Relaxed structures: In2AuSb3

In In2AuSb3, one In atom in 10 was replaced by Si, Ge or Cd. All runs used one cell of 30 atoms, in which the atoms and the lattice relaxed.

In2AuSb3 (Cm), relaxed in PBEsol:
{"group": "Cm", "cell": {"a": 7.618, "b": 13.953, "c": 4.6, "beta": 127.09}, "sites": [["Au", "2a", 0.0002, 0.5, 0.9997], ["In", "4b", 0.0019, 0.1614, 0.002], ["Sb", "2a", 0.2862, 0, 0.286], ["Sb", "4b", 0.2299, 0.3385, 0.2302]]}

Si substituting for In in In2AuSb3 (Cm), 1 in 10, relaxed in PBEsol:
30
Lattice="6.7717 -6.8614 3.1163 -6.7762 -6.867 -3.1192 9.0078 0.0017 -6.1792" pbc="T T T"
Sb 4.552 -4.666 -7.666
Sb 4.495 -9.028 -7.65
In 9.026 -11.411 -6.16
Au -0.038 -6.832 -6.209
Au 9.033 -6.895 -6.078
Au 4.588 -6.839 -6.148
In 8.95 -2.27 -6.143
Sb -2.349 -6.854 -4.898
Sb 2.264 -6.857 -4.894
Sb 11.337 -6.792 -4.776
Sb 6.784 -7.081 -4.693
Sb 6.673 -2.247 -4.456
Sb 6.776 -11.382 -4.418
In -2.241 -9.087 -3.153
In 2.308 -9.099 -3.18
In -2.199 -4.607 -3.182
In 2.168 -4.609 -3.17
Si 6.76 -9.144 -3.083
In 11.237 -9.093 -3.125
In 6.739 -4.73 -3.072
In 11.31 -4.554 -3.045
Sb 4.652 -9.043 -1.565
Sb 8.86 -9.051 -1.55
Sb 0.043 -9.027 -1.49
Sb 4.424 -4.657 -1.472
Sb -0.02 -4.709 -1.405
Sb 9.019 -4.696 -1.425
Au 4.549 -6.878 -0.032
Au 8.908 -6.913 0.024
Sb 6.71 -6.848 1.479

Ge substituting for In in In2AuSb3 (Cm), 1 in 10, relaxed in PBEsol:
30
Lattice="6.8039 -6.8875 3.1033 -6.8037 -6.8933 -3.1172 9.0457 -0.0065 -6.1597" pbc="T T T"
Sb 4.514 -9.078 -7.63
Sb 4.557 -4.69 -7.633
Au -0.033 -6.872 -6.182
Au 4.58 -6.884 -6.142
Au 9.07 -6.929 -6.09
In 9.002 -2.274 -6.138
Sb -2.342 -6.886 -4.876
Sb 2.267 -6.884 -4.869
Sb 11.369 -6.843 -4.783
Sb 6.807 -7.04 -4.731
Sb 6.718 -2.24 -4.461
Sb 6.799 -11.477 -4.445
In 2.308 -9.14 -3.169
In -2.222 -4.639 -3.16
Ge 6.791 -9.168 -3.095
In -2.25 -9.128 -3.141
In 11.296 -9.134 -3.118
In 6.773 -4.716 -3.071
In 2.197 -4.64 -3.141
In 11.345 -4.599 -3.056
Sb 0.039 -9.077 -1.481
Sb 4.634 -9.088 -1.528
Sb 8.941 -9.097 -1.514
Sb 4.466 -4.677 -1.456
Sb -0.02 -4.712 -1.404
Sb 9.058 -4.71 -1.423
In 0.023 -11.481 0
Au 4.566 -6.907 -0.025
Au 8.982 -6.934 0.017
Sb 6.759 -6.877 1.44

Cd substituting for In in In2AuSb3 (Cm), 1 in 10, relaxed in PBEsol:
30
Lattice="6.9329 -6.9933 3.0076 -6.9328 -6.9889 -2.9959 9.2448 0.0051 -6.0048" pbc="T T T"
Sb 4.629 -9.274 -7.369
Sb 4.633 -4.726 -7.369
In 9.214 -11.751 -5.955
Au 0.009 -6.987 -6.013
Au 4.625 -6.996 -6.007
Sb -2.309 -7.001 -4.743
Sb 2.315 -6.997 -4.725
Sb 6.935 -7.002 -4.742
Sb 11.556 -7.018 -4.726
Sb 6.955 -2.26 -4.387
Sb 6.925 -11.672 -4.296
In -2.301 -9.24 -2.996
In 2.296 -9.241 -2.977
Cd 6.932 -9.19 -2.994
In 11.551 -9.248 -2.969
In 11.586 -4.767 -2.988
In -2.33 -4.719 -3.044
In 2.317 -4.727 -3.02
In 6.938 -4.745 -3.034
Sb 4.635 -9.236 -1.396
Sb 9.219 -9.243 -1.382
Sb -0.015 -4.729 -1.397
Sb 4.632 -4.722 -1.386
Sb 9.241 -4.717 -1.384
Sb -0.007 -9.275 -1.335
Au 0.001 -6.978 -0.005
Au 4.613 -6.985 -0.004
Au 9.244 -6.983 -0.002
In 0.019 -2.248 -0.024
Sb 6.928 -6.98 1.271
